Relaxed structures: Cs2TiCl6

In Cs2TiCl6, every Cs atom was replaced by Na, K or Rb. Each began in the structure of Cs2TiCl6, and the atoms and the lattice relaxed within its symmetry.

Cs2TiCl6 (P-3m1), relaxed in r2SCAN (our DFT code):
{"group": "P-3m1", "cell": {"a": 7.195, "c": 5.997}, "sites": [["Cl", "6i", 0.1553, 0.3106, 0.224], ["Cs", "2d", "1/3", "2/3", 0.7346], ["Ti", "1a", 0, 0, 0]]}

Cs2TiCl6 (P-3m1), relaxed in PBEsol (our DFT code):
{"group": "P-3m1", "cell": {"a": 7.088, "c": 5.924}, "sites": [["Cl", "6i", 0.1565, 0.3129, 0.2256], ["Cs", "2d", "1/3", "2/3", 0.7406], ["Ti", "1a", 0, 0, 0]]}

Cs2TiCl6 (P-3m1), relaxed in r2SCAN+SOC (our DFT code):
{"group": "P-3m1", "cell": {"a": 7.195, "c": 5.996}, "sites": [["Cl", "6i", 0.1553, 0.3106, 0.224], ["Cs", "2d", "1/3", "2/3", 0.7346], ["Ti", "1a", 0, 0, 0]]}

Cs2TiCl6 (P-3m1), relaxed in LDA (CP2K):
{"group": "P-3m1", "cell": {"a": 6.925, "c": 5.672}, "sites": [["Cl", "6i", 0.1586, 0.3173, 0.234], ["Cs", "2d", "1/3", "2/3", 0.74], ["Ti", "1a", 0, 0, 0]]}

Na2TiCl6 (P-3m1), unstable to distortion according to a learned potential, relaxed in PBEsol (our DFT code) (doubtful: two programs disagree under PBEsol):
{"group": "P-3m1", "cell": {"a": 6.712, "c": 5.925}, "sites": [["Cl", "6i", 0.1637, 0.3273, 0.2272], ["Na", "2d", "1/3", "2/3", 0.8784], ["Ti", "1a", 0, 0, 0]]}

Na2TiCl6 (P-3m1), unstable to distortion according to a learned potential, relaxed in r2SCAN+SOC (our DFT code):
{"group": "P-3m1", "cell": {"a": 6.792, "c": 5.963}, "sites": [["Cl", "6i", 0.163, 0.326, 0.2262], ["Na", "2d", "1/3", "2/3", 0.884], ["Ti", "1a", 0, 0, 0]]}

Na2TiCl6 (P-3m1), unstable to distortion according to a learned potential, relaxed in LDA (CP2K):
{"group": "P-3m1", "cell": {"a": 6.504, "c": 5.4}, "sites": [["Cl", "6i", 0.1678, 0.3355, 0.2448], ["Na", "2d", "1/3", "2/3", 0.8163], ["Ti", "1a", 0, 0, 0]]}

K2TiCl6 (P-3m1), unstable to distortion according to a learned potential, relaxed in r2SCAN (our DFT code):
{"group": "P-3m1", "cell": {"a": 6.856, "c": 5.784}, "sites": [["Cl", "6i", 0.1624, 0.3247, 0.2316], ["K", "2d", "1/3", "2/3", 0.7621], ["Ti", "1a", 0, 0, 0]]}

K2TiCl6 (P-3m1), unstable to distortion according to a learned potential, relaxed in PBEsol (our DFT code):
{"group": "P-3m1", "cell": {"a": 6.789, "c": 5.746}, "sites": [["Cl", "6i", 0.1628, 0.3255, 0.2326], ["K", "2d", "1/3", "2/3", 0.7689], ["Ti", "1a", 0, 0, 0]]}

K2TiCl6 (P-3m1), unstable to distortion according to a learned potential, relaxed in r2SCAN+SOC (our DFT code):
{"group": "P-3m1", "cell": {"a": 6.856, "c": 5.785}, "sites": [["Cl", "6i", 0.1624, 0.3248, 0.2316], ["K", "2d", "1/3", "2/3", 0.762], ["Ti", "1a", 0, 0, 0]]}

K2TiCl6 (P-3m1), unstable to distortion according to a learned potential, relaxed in LDA (CP2K):
{"group": "P-3m1", "cell": {"a": 6.608, "c": 5.467}, "sites": [["Cl", "6i", 0.1657, 0.3314, 0.2419], ["K", "2d", "1/3", "2/3", 0.7581], ["Ti", "1a", 0, 0, 0]]}

Rb2TiCl6 (P-3m1), relaxed in r2SCAN (our DFT code):
{"group": "P-3m1", "cell": {"a": 6.979, "c": 5.858}, "sites": [["Cl", "6i", 0.1598, 0.3197, 0.2289], ["Rb", "2d", "1/3", "2/3", 0.7457], ["Ti", "1a", 0, 0, 0]]}

Rb2TiCl6 (P-3m1), relaxed in PBEsol (our DFT code):
{"group": "P-3m1", "cell": {"a": 6.902, "c": 5.81}, "sites": [["Cl", "6i", 0.1604, 0.3208, 0.23], ["Rb", "2d", "1/3", "2/3", 0.7519], ["Ti", "1a", 0, 0, 0]]}

Rb2TiCl6 (P-3m1), relaxed in r2SCAN+SOC (our DFT code):
{"group": "P-3m1", "cell": {"a": 6.978, "c": 5.859}, "sites": [["Cl", "6i", 0.1598, 0.3197, 0.2289], ["Rb", "2d", "1/3", "2/3", 0.7457], ["Ti", "1a", 0, 0, 0]]}

Rb2TiCl6 (P-3m1), relaxed in LDA (CP2K):
{"group": "P-3m1", "cell": {"a": 6.726, "c": 5.549}, "sites": [["Cl", "6i", 0.1631, 0.3262, 0.2388], ["Rb", "2d", "1/3", "2/3", 0.7479], ["Ti", "1a", 0, 0, 0]]}

Rb2TiCl6 (P-3m1), held on the lattice of Cs2TiCl6, relaxed in r2SCAN (our DFT code):
{"group": "P-3m1", "cell": {"a": 7.194, "c": 5.998}, "sites": [["Cl", "6i", 0.1558, 0.3116, 0.2237], ["Rb", "2d", "1/3", "2/3", 0.7628], ["Ti", "1a", 0, 0, 0]]}

Rb2TiCl6 (P-3m1), held on the lattice of Cs2TiCl6, relaxed in PBEsol (our DFT code):
{"group": "P-3m1", "cell": {"a": 7.088, "c": 5.924}, "sites": [["Cl", "6i", 0.1568, 0.3137, 0.2255], ["Rb", "2d", "1/3", "2/3", 0.7684], ["Ti", "1a", 0, 0, 0]]}

Rb2TiCl6 (P-3m1), held on the lattice of Cs2TiCl6, relaxed in r2SCAN+SOC (our DFT code):
{"group": "P-3m1", "cell": {"a": 7.196, "c": 5.996}, "sites": [["Cl", "6i", 0.1558, 0.3115, 0.2238], ["Rb", "2d", "1/3", "2/3", 0.7628], ["Ti", "1a", 0, 0, 0]]}

Rb2TiCl6 (P-3m1), held on the lattice of Cs2TiCl6, relaxed in LDA (CP2K):
{"group": "P-3m1", "cell": {"a": 6.925, "c": 5.673}, "sites": [["Cl", "6i", 0.1594, 0.3188, 0.2337], ["Rb", "2d", "1/3", "2/3", 0.7554], ["Ti", "1a", 0, 0, 0]]}
